Crystal record: SrRhP (P-6m2)

This crystal was modelled from YPtP (P-6m2) by replacing Y by Sr, then replacing Pt by Rh.

Method
Structure relaxed by r2SCAN in our DFT code. Also run on that structure: RPA@r2SCAN (VASP). Relaxed separately: the hybrid HSE06 (our DFT code) and PBEsol (our DFT code).

Computing times, on virtual CPUs of a shared AMD EPYC server
Method | k-points | One run
r2SCAN (our DFT code) | 10×10×8 | 25 s on 1 CPU
r2SCAN (VASP) | 10×10×8 | not given
PBEsol (our DFT code) | 10×10×8 | 20 s on 1 CPU
rMS-RPBEl (VASP) | 10×10×8 | not given
LAK (VASP) | 10×10×8 | not given
HSE06 (our DFT code) | 8×8×7 | 39 s on 2 CPUs
HISS (our DFT code) | 8×8×7 | 42 s on 2 CPUs
RPA@r2SCAN (VASP) | n/a | not given
PBEsol+DMFT (w2dynamics) | 18×18×14 | not given
One run is the wall time to compute the 3-atom cell from scratch, at fixed geometry with those k-points, plus any analysis of its bands, orbitals and charges, which differs between methods. The RPA's time for a cell covers about twenty starts of its program, on the primitive cell and several k-meshes, which count as one run. DMFT's k-points and times are for primitive cells, which can have fewer atoms, and one run covers its bands and all the iterations of its loop.

The formation energy's elemental references include orthorhombic P. The RPA's numerical error is about 5 meV per atom in a crystal with a clear gap and 15 in one without, or at times three times that, so it doesn't resolve smaller differences. HSE06 tends to make a metal's bands too wide and its moments too large, so a GGA is often nearer to measurement. The density of states is a broadened average over interpolated bands, and can be 20% or more from the value at the Fermi level itself.

Properties
Property | Method and value
Formation energy (eV/atom) | r2SCAN gives −1.034, HSE06 gives −1.008, PBEsol gives −0.929, RPA@r2SCAN gives −0.891
Volume per atom (Å³) | r2SCAN gives 21.48, HSE06 gives 21.40, PBEsol gives 20.94
Bulk modulus (GPa) | HSE06 gives 92, PBEsol gives 93
Density of states at E_F (states/eV per atom) | r2SCAN gives 0.84, HSE06 gives 0.70, PBEsol gives 0.85
Shear modulus (GPa) | HSE06 gives 39
Debye temperature from elasticity (K) | HSE06 gives 315
Highest phonon at Γ (cm⁻¹) | r2SCAN gives 291, PBEsol gives 320

It has no band gap in r2SCAN. It has none in HSE06 or HISS either. Dynamical mean-field theory (PBEsol+DMFT in w2dynamics; U = 4.5 eV and J = 0.67 eV on Rh d; a static U of 2 eV on P p) describes the paramagnet at 600 K. Such results depend on U and J, and some true Mott insulators stay metals. The paramagnet is a Fermi liquid. It has a mass enhancement of 1.1 and no large unscreened d moment.

Stability
At 0 K, r2SCAN finds no imaginary vibration at the zone centre.

Structure
The crystal is hexagonal (P-6m2). Its primitive cell in fractional coordinates:
a, b, c = 4.017, 4.017, 4.611 Å; α, β, γ = 90°, 90°, 120°
P 0.6667 0.3333 0.5
Sr 0 0 0
Rh 0.3333 0.6667 0.5